Relaxed structures: Pd5Al3

Biaxial strain was applied to Pd5Al3 in the (010) plane. Positive strain is tensile. Indices refer to the conventional cell of the ordered crystal (Pbam). The atoms and the rest of the lattice relaxed, so that the only stress is the imposed one.

Pd5Al3 (Pbam), -3% biaxial strain in the (010) plane, relaxed in PBEsol (VASP):
{"group": "Pbam", "cell": {"a": 5.197, "b": 10.816, "c": 3.895}, "sites": [["Al", "2a", 0, 0, 0], ["Al", "4h", 0.1757, 0.3577, 0.5], ["Pd", "2c", 0, 0.5, 0], ["Pd", "4g", 0.0765, 0.7637, 0], ["Pd", "4h", 0.1927, 0.107, 0.5]]}

Pd5Al3 (Pbam), -1.5% biaxial strain in the (010) plane, relaxed in PBEsol (VASP):
{"group": "Pbam", "cell": {"a": 5.277, "b": 10.644, "c": 3.956}, "sites": [["Al", "2a", 0, 0, 0], ["Al", "4h", 0.1717, 0.3574, 0.5], ["Pd", "2c", 0, 0.5, 0], ["Pd", "4g", 0.0813, 0.7647, 0], ["Pd", "4h", 0.1916, 0.1064, 0.5]]}

Pd5Al3 (Pbam), +1.5% biaxial strain in the (010) plane, relaxed in PBEsol (VASP):
{"group": "Pbam", "cell": {"a": 5.438, "b": 10.345, "c": 4.076}, "sites": [["Al", "2a", 0, 0, 0], ["Al", "4h", 0.1587, 0.3579, 0.5], ["Pd", "2c", 0, 0.5, 0], ["Pd", "4g", 0.0998, 0.7662, 0], ["Pd", "4h", 0.185, 0.106, 0.5]]}

Pd5Al3 (Pbam), +3% biaxial strain in the (010) plane, relaxed in PBEsol (VASP):
{"group": "Pbam", "cell": {"a": 5.518, "b": 10.187, "c": 4.136}, "sites": [["Al", "2a", 0, 0, 0], ["Al", "4h", 0.1487, 0.3591, 0.5], ["Pd", "2c", 0, 0.5, 0], ["Pd", "4g", 0.117, 0.7673, 0], ["Pd", "4h", 0.1786, 0.1063, 0.5]]}

Pd5Al3 (Pbam), +3% biaxial strain in the (010) plane, other dimensions held, relaxed in PBEsol (VASP):
{"group": "Pbam", "cell": {"a": 5.518, "b": 10.495, "c": 4.136}, "sites": [["Al", "2a", 0, 0, 0], ["Al", "4h", 0.155, 0.3568, 0.5], ["Pd", "2c", 0, 0.5, 0], ["Pd", "4g", 0.1018, 0.7672, 0], ["Pd", "4h", 0.1846, 0.1055, 0.5]]}
